Relaxed structures: TiCu

In TiCu, every Ti atom was replaced by Zr or Nb. Each began in the structure of TiCu, and the atoms and the lattice relaxed within its symmetry.

TiCu (R-3m), unstable to distortion according to a learned potential, relaxed in PBE (VASP):
{"group": "R-3m", "cell": {"a": 2.715, "c": 13.698}, "sites": [["Cu", "3b", 0, 0, 0.5], ["Ti", "3a", 0, 0, 0]]}

ZrCu (R-3m), unstable to distortion according to a learned potential, relaxed in PBE (VASP):
{"group": "R-3m", "cell": {"a": 3.116, "c": 13.151}, "sites": [["Cu", "3b", 0, 0, 0.5], ["Zr", "3a", 0, 0, 0]]}

NbCu (R-3m), unstable to distortion according to a learned potential, relaxed in PBE (VASP):
{"group": "R-3m", "cell": {"a": 2.759, "c": 14.125}, "sites": [["Cu", "3b", 0, 0, 0.5], ["Nb", "3a", 0, 0, 0]]}

ZrCu (R-3m), held on the lattice of TiCu, relaxed in PBE (VASP):
{"group": "R-3m", "cell": {"a": 2.715, "c": 13.699}, "sites": [["Cu", "3b", 0, 0, 0.5], ["Zr", "3a", 0, 0, 0]]}
